Relaxed structures: La2MnFeO6

In La2MnFeO6, every Mn atom was replaced by Ti, V, Cr or Co. Each began in the structure of La2MnFeO6, and the atoms and the lattice relaxed within its symmetry.

La2MnFeO6 (Fm-3m), spin-polarized, unstable to distortion according to a learned potential, relaxed in PBE (GPAW):
{"group": "Fm-3m", "cell": {"a": 7.8}, "sites": [["Fe", "4a", 0, 0, 0], ["La", "8c", 0.25, 0.25, 0.25], ["Mn", "4b", 0, 0, 0.5], ["O", "24e", 0, 0, 0.2546]]}

La2TiFeO6 (Fm-3m), spin-polarized, unstable to distortion according to a learned potential, relaxed in PBE (GPAW):
{"group": "Fm-3m", "cell": {"a": 7.917}, "sites": [["Fe", "4a", 0, 0, 0], ["La", "8c", 0.25, 0.25, 0.25], ["O", "24e", 0, 0, 0.2542], ["Ti", "4b", 0, 0, 0.5]]}
